Relaxed structures: Ag2CdSiS3Te

Films of Ag2CdSiS3Te with (010) faces were cut to different thicknesses. Each has the bulk's composition, and bare surfaces. Indices refer to the conventional cell of the ordered crystal (Cm). The in-plane lattice was held at the bulk's, and all atoms relaxed.

The (010) surface of Ag2CdSiS3Te (Cm), 3.9 Å film, relaxed in HSE06:
8
Lattice="7.3245 -0.059 0 -2.4708 6.7348 0 0 0 16.4463" pbc="T T F"
S 2.549 1.442 6.495
Ag 1.809 3.815 6.849
Si 3.358 0.442 8.223
Cd 0.582 1.25 8.223
S 0.11 5.153 8.223
Te 3.265 6.343 8.223
Ag 1.809 3.815 9.597
S 2.549 1.442 9.951

The (010) surface of Ag2CdSiS3Te (Cm), 3.9 Å film, relaxed in PBEsol:
8
Lattice="7.1795 0.0001 0 -2.3686 6.6152 0 0 0 16.4463" pbc="T T F"
S 2.551 1.468 6.463
Ag 1.716 3.718 6.887
Si 3.34 0.495 8.223
Cd 0.576 1.31 8.223
S 0.131 5.087 8.223
Te 3.322 6.211 8.223
Ag 1.716 3.718 9.56
S 2.551 1.468 9.983

The (010) surface of Ag2CdSiS3Te (Cm), 3.9 Å film, relaxed in r2SCAN:
8
Lattice="7.291 -0.044 0 -2.4459 6.7044 0 0 0 16.4463" pbc="T T F"
S 2.582 1.443 6.476
Ag 1.741 3.751 6.872
Si 3.367 0.457 8.223
Cd 0.578 1.332 8.223
S 0.109 5.137 8.223
Te 3.307 6.331 8.223
Ag 1.741 3.751 9.574
S 2.582 1.443 9.97

The (010) surface of Ag2CdSiS3Te (Cm), 7.9 Å film, relaxed in HSE06:
16
Lattice="7.3245 -0.059 0 -2.4708 6.7348 0 0 0 20.3808" pbc="T T F"
S 2.332 0.64 6.335
Ag 1.886 2.885 6.985
Te 5.88 0.736 7.664
Si 3.409 0.15 8.021
S 1.072 4.701 8.342
Cd -1.041 3.292 8.737
S 2.523 0.964 9.827
Ag 0.015 0.262 9.969
Ag 2.442 3.599 10.412
S 4.949 4.301 10.554
Cd 1.385 6.63 11.643
S 5.969 1.304 12.039
Si 5.836 3.488 12.36
Te 0.982 4.133 12.717
Ag 4.313 6.222 13.396
S 4.759 3.978 14.046

The (010) surface of Ag2CdSiS3Te (Cm), 7.9 Å film, relaxed in PBEsol:
16
Lattice="7.1795 0.0001 0 -2.3686 6.6152 0 0 0 20.3808" pbc="T T F"
S 2.215 0.653 6.382
Ag 1.798 2.816 7.157
Te 5.819 0.716 7.637
Si 3.34 0.209 8.066
S 1.106 4.646 8.456
Cd -0.942 3.145 8.786
S 2.48 1.039 9.89
Ag 0.051 0.329 9.965
Ag 2.456 3.637 10.416
S 4.886 4.347 10.49
Cd 1.463 6.453 11.595
S 5.88 1.338 11.925
Si 5.745 3.517 12.315
Te 1.045 4.024 12.744
Ag 4.203 6.124 13.223
S 4.621 3.96 13.999

The (010) surface of Ag2CdSiS3Te (Cm), 7.9 Å film, relaxed in r2SCAN:
16
Lattice="7.291 -0.044 0 -2.4459 6.7044 0 0 0 20.3808" pbc="T T F"
S 2.287 0.634 6.358
Ag 1.848 2.846 7.093
Te 5.867 0.716 7.626
Si 3.388 0.162 8.037
S 1.078 4.692 8.402
Cd -1.012 3.222 8.755
S 2.534 1.007 9.849
Ag 0.04 0.331 9.946
Ag 2.463 3.661 10.435
S 4.956 4.338 10.532
Cd 1.41 6.552 11.626
S 5.946 1.317 11.978
Si 5.81 3.492 12.344
Te 0.998 4.09 12.754
Ag 4.27 6.176 13.287
S 4.71 3.964 14.022

The (010) surface of Ag2CdSiS3Te (Cm), 11.8 Å film, relaxed in HSE06:
24
Lattice="7.3245 -0.059 0 -2.4708 6.7348 0 0 0 24.3153" pbc="T T F"
S 2.321 0.587 6.362
Ag 1.909 2.848 6.884
Te 5.857 0.685 7.682
Si 3.396 0.099 8.054
S 0.994 4.641 8.172
Cd -1.095 3.276 8.664
S 2.526 0.812 9.905
Ag 2.48 3.369 9.913
Ag -0.04 0.336 10.02
S 4.849 4.283 10.465
Cd 3.661 0.162 12.158
S 5.981 1.285 12.158
Si 5.837 3.427 12.158
Te 0.958 4.095 12.158
S 4.849 4.283 13.851
Ag -0.04 0.336 14.295
S 2.526 0.812 14.411
Ag 2.48 3.369 14.402
Cd -1.095 3.276 15.651
S 0.994 4.641 16.143
Si 3.396 0.099 16.261
Te 5.857 0.685 16.633
Ag 1.909 2.848 17.431
S 2.321 0.587 17.954

The (010) surface of Ag2CdSiS3Te (Cm), 11.8 Å film, relaxed in PBEsol:
24
Lattice="7.1795 0.0001 0 -2.3686 6.6152 0 0 0 24.3153" pbc="T T F"
S 2.227 0.578 6.393
Ag 1.851 2.764 7.053
Te 5.795 0.672 7.703
Si 3.322 0.139 8.1
S 1.013 4.567 8.27
Cd -1.018 3.148 8.763
Ag 2.522 3.354 9.91
S 2.446 0.858 9.959
Ag -0.058 0.4 10.072
S 4.764 4.339 10.456
Cd 3.593 0.175 12.158
S 5.897 1.296 12.158
Si 5.748 3.463 12.158
Te 1.029 4.015 12.158
S 4.764 4.339 13.859
Ag -0.058 0.4 14.243
S 2.446 0.858 14.356
Ag 2.522 3.354 14.405
Cd -1.018 3.148 15.552
S 1.013 4.567 16.045
Si 3.322 0.139 16.215
Te 5.795 0.672 16.612
Ag 1.851 2.764 17.262
S 2.227 0.578 17.922

The (010) surface of Ag2CdSiS3Te (Cm), 11.8 Å film, relaxed in r2SCAN:
24
Lattice="7.291 -0.044 0 -2.4459 6.7044 0 0 0 24.3153" pbc="T T F"
S 2.294 0.583 6.365
Ag 1.891 2.81 6.979
Te 5.847 0.657 7.672
Si 3.37 0.101 8.061
S 0.977 4.621 8.202
Cd -1.084 3.212 8.697
S 2.514 0.832 9.916
Ag 2.514 3.379 9.88
Ag -0.046 0.398 10.033
S 4.839 4.319 10.464
Cd 3.643 0.148 12.158
S 5.956 1.297 12.158
Si 5.82 3.449 12.158
Te 0.996 4.056 12.158
S 4.839 4.319 13.852
Ag -0.046 0.398 14.282
S 2.514 0.832 14.399
Ag 2.514 3.379 14.435
Cd -1.084 3.212 15.618
S 0.977 4.621 16.113
Si 3.37 0.101 16.254
Te 5.847 0.657 16.643
Ag 1.891 2.81 17.336
S 2.294 0.583 17.95

The (010) surface of Ag2CdSiS3Te (Cm), 15.7 Å film, relaxed in HSE06:
32
Lattice="7.3245 -0.059 0 -2.4708 6.7348 0 0 0 28.2497" pbc="T T F"
S 2.287 0.562 6.315
Ag 1.862 2.819 6.865
Te 5.824 0.703 7.609
Si 3.375 0.078 8
S 0.973 4.622 8.166
Cd -1.126 3.258 8.702
S 2.51 0.815 9.845
Ag -0.016 0.273 9.884
Ag 2.483 3.377 9.912
S 4.846 4.283 10.523
S 5.952 1.254 11.997
Cd 3.638 0.137 12.074
Si 5.851 3.386 12.201
Te 0.966 4.073 12.172
Ag 0.016 0.073 13.805
S 4.887 4.16 13.942
S 2.46 0.822 14.308
Ag 2.443 3.411 14.444
Si 3.424 0.048 16.049
Te 5.863 0.676 16.078
Cd -1.259 3.534 16.176
S 1.055 4.651 16.253
S 2.42 0.945 17.727
Ag 0.056 0.039 18.338
Ag 2.411 3.611 18.365
S 4.936 4.153 18.405
Cd 1.301 6.596 19.547
S 5.87 1.225 20.084
Si 5.802 3.416 20.25
Te 0.926 4.1 20.641
Ag 4.289 6.157 21.384
S 4.713 3.9 21.935

The (010) surface of Ag2CdSiS3Te (Cm), 15.7 Å film, relaxed in PBEsol:
32
Lattice="7.1795 0.0001 0 -2.3686 6.6152 0 0 0 28.2497" pbc="T T F"
S 2.189 0.556 6.375
Ag 1.804 2.736 7.07
Te 5.76 0.678 7.645
Si 3.3 0.11 8.069
S 0.984 4.542 8.3
Cd -1.062 3.118 8.805
S 2.434 0.862 9.922
Ag 2.528 3.363 9.935
Ag -0.029 0.335 9.964
S 4.767 4.328 10.531
S 5.861 1.257 12.004
Cd 3.56 0.154 12.107
Si 5.764 3.405 12.216
Te 1.033 3.996 12.2
Ag 0.041 0.096 13.767
S 4.789 4.19 13.96
S 2.383 0.882 14.289
Ag 2.446 3.403 14.483
Si 3.358 0.097 16.034
Te 5.807 0.688 16.05
Cd -1.214 3.461 16.142
S 1.087 4.564 16.246
S 2.361 1.02 17.719
Ag 0.123 0.056 18.315
Ag 2.376 3.642 18.286
S 4.84 4.17 18.328
Cd 1.343 6.426 19.445
S 5.758 1.234 19.95
Si 5.706 3.417 20.181
Te 0.986 3.985 20.605
Ag 4.21 6.043 21.18
S 4.595 3.864 21.875

The (010) surface of Ag2CdSiS3Te (Cm), 15.7 Å film, relaxed in r2SCAN:
32
Lattice="7.291 -0.044 0 -2.4459 6.7044 0 0 0 28.2497" pbc="T T F"
S 2.247 0.554 6.333
Ag 1.835 2.777 6.981
Te 5.804 0.677 7.596
Si 3.344 0.075 8.016
S 0.952 4.599 8.219
Cd -1.131 3.192 8.736
Ag -0.016 0.339 9.892
S 2.501 0.837 9.866
Ag 2.523 3.391 9.896
S 4.84 4.322 10.531
S 5.925 1.262 11.98
Cd 3.619 0.121 12.085
Si 5.838 3.398 12.204
Te 1.005 4.031 12.193
Ag 0.038 0.088 13.744
S 4.872 4.173 13.946
S 2.449 0.842 14.304
Ag 2.46 3.418 14.506
Si 3.415 0.068 16.046
Te 5.873 0.657 16.057
Cd -1.249 3.495 16.165
S 1.057 4.636 16.269
S 2.418 0.992 17.719
Ag 0.1 0.061 18.353
Ag 2.406 3.67 18.357
S 4.923 4.167 18.383
Cd 1.292 6.522 19.514
S 5.821 1.225 20.031
Si 5.766 3.405 20.234
Te 0.935 4.051 20.654
Ag 4.258 6.107 21.269
S 4.67 3.884 21.917
